Relaxed structures: Ti2PBr

Films of Ti2PBr with (11-20) faces were cut to different thicknesses. Each has the bulk's composition, and bare surfaces. Indices refer to the conventional cell of the ordered crystal (P-6m2). The in-plane lattice was held at the bulk's, and all atoms relaxed.

The (11-20) surface of Ti2PBr (P-6m2), 5.0 Å film, relaxed in PBE (Quantum ESPRESSO):
12
Lattice="7.0474 0 0 0 5.8012 0 0 0 16.3494" pbc="T T F"
Br 0 3.721 5.352
P 3.524 0.649 6.259
Ti 1.877 4.782 6.847
Ti 5.171 4.782 6.847
Br 0 0.294 8.175
Ti 2.258 1.528 8.175
Ti 4.789 1.528 8.175
P 3.524 3.588 8.175
Ti 1.877 4.782 9.503
Ti 5.171 4.782 9.503
P 3.524 0.649 10.09
Br 0 3.721 10.997

The (11-20) surface of Ti2PBr (P-6m2), 6.7 Å film, relaxed in PBE (Quantum ESPRESSO):
16
Lattice="7.0474 0 0 0 5.8012 0 0 0 18.0241" pbc="T T F"
Br 0 3.202 6.046
P 3.524 0.775 6.35
Ti 1.913 4.895 6.948
Ti 5.134 4.895 6.948
Ti 2.042 1.821 8.121
Ti 5.005 1.821 8.121
P 3.524 3.75 8.216
Br 0 0.112 8.266
P 3.524 0.85 9.808
Br 0 3.012 9.758
Ti 2.042 4.721 9.903
Ti 5.005 4.721 9.903
Ti 1.913 1.995 11.077
Ti 5.134 1.995 11.077
P 3.524 3.676 11.674
Br 0 0.301 11.978

The (11-20) surface of Ti2PBr (P-6m2), 8.4 Å film, relaxed in PBE (Quantum ESPRESSO):
20
Lattice="7.0474 0 0 0 5.8012 0 0 0 19.6988" pbc="T T F"
Br 0 3.706 5.457
P 3.524 0.787 6.265
Ti 1.938 4.881 6.857
Ti 5.11 4.881 6.857
Br 0 0.093 8.128
Ti 2.116 1.682 8.122
Ti 4.931 1.682 8.122
P 3.524 3.692 8.196
P 3.524 0.806 9.849
Br 0 2.877 9.849
Ti 1.953 4.792 9.849
Ti 5.095 4.792 9.849
P 3.524 3.692 11.503
Br 0 0.093 11.571
Ti 2.116 1.682 11.577
Ti 4.931 1.682 11.577
Ti 1.938 4.881 12.842
Ti 5.11 4.881 12.842
P 3.524 0.787 13.434
Br 0 3.706 14.242

The (11-20) surface of Ti2PBr (P-6m2), 10.0 Å film, relaxed in PBE (Quantum ESPRESSO):
24
Lattice="7.0474 0 0 0 5.8012 0 0 0 21.3735" pbc="T T F"
Br 0 3.395 5.785
P 3.524 0.81 6.314
Ti 1.943 4.887 6.892
Ti 5.104 4.887 6.892
Br 0 0.118 8.126
Ti 2.138 1.736 8.157
Ti 4.91 1.736 8.157
P 3.524 3.743 8.236
Br 0 2.903 9.755
Ti 1.945 4.843 9.819
Ti 5.103 4.843 9.819
P 3.524 0.907 9.954
P 3.524 3.807 11.419
Br 0 0.002 11.619
Ti 1.945 1.943 11.554
Ti 5.103 1.943 11.554
P 3.524 0.842 13.137
Br 0 3.018 13.247
Ti 2.138 4.637 13.217
Ti 4.91 4.637 13.217
Ti 1.943 1.987 14.481
Ti 5.104 1.987 14.481
P 3.524 3.71 15.059
Br 0 0.494 15.588
